CuCd3Zn2O6 (P3m1)

This crystal was derived from MgCd3Zn2O6 (P3m1; itself made from ZnO by substitution) by rearranging the Mg and Zn atoms into a pattern of space group P3m1, then replacing Mg by Cu.

How was it computed?
PBE: plane-wave DFT (VASP), gave the structure
MACE-MPA-0: machine-learned potential, relaxed for itself

Computing times, on virtual CPUs of a shared server
Method | k-points | One run
PBE (VASP) | 11×11×1 | 6.5 min on 16 CPUs
MACE-MPA-0 | n/a | under 1 s on 1 CPU
One run is the wall time to compute the 24-atom cell from scratch, at fixed geometry with those k-points, plus any analysis of its bands, orbitals and charges, which differs between methods.

PBE often misses the gap of magnetic compounds like this one. Bulk CuCd3Zn2O6 was computed with parallel spins. At its relaxed geometry under PBE, one antiparallel start ends within 15 meV per magnetic atom, so the true order is left open.

What does the calculation predict?
Property | PBE | MACE-MPA-0
Formation energy (eV/atom) | −0.993 | −1.132
Spin moment per atom (μB) | 0.06 | n/a
Volume per atom (Å³) | 14.52 | 14.45
Bulk modulus (GPa) | n/a | 103

It has no band gap in PBE, and the states at the Fermi level are mainly Cu d and O p.

What is known of its stability?
At 0 K, MACE-MPA-0 finds no imaginary vibration at the zone centre.

Where are the atoms?
The crystal is trigonal (P3m1). Its primitive cell in extended XYZ format, in Å:
24
Lattice="1.7229 2.9841 0 1.7229 -2.9841 0 0 0 -33.8827" pbc="T T T"
O 1.723 0.995 -5.245
O 1.723 0.995 -22.139
O 1.723 -0.995 -2.094
O 1.723 -0.995 -18.99
O 1.723 0.995 -10.16
O 1.723 0.995 -27.25
O 1.723 -0.995 -7.656
O 1.723 -0.995 -24.705
O 1.723 0.995 -16.439
O 1.723 0.995 -33.546
O 1.723 -0.995 -13.28
O 1.723 -0.995 -30.373
Cu 1.723 -0.995 -5.67
Cu 1.723 -0.995 -0.115
Zn 1.723 -0.995 -22.719
Zn 1.723 -0.995 -17.02
Zn 1.723 0.995 -8.186
Zn 1.723 0.995 -25.279
Cd 1.723 0.995 -2.98
Cd 1.723 0.995 -19.903
Cd 1.723 0.995 -14.206
Cd 1.723 0.995 -31.295
Cd 1.723 -0.995 -11.074
Cd 1.723 -0.995 -28.159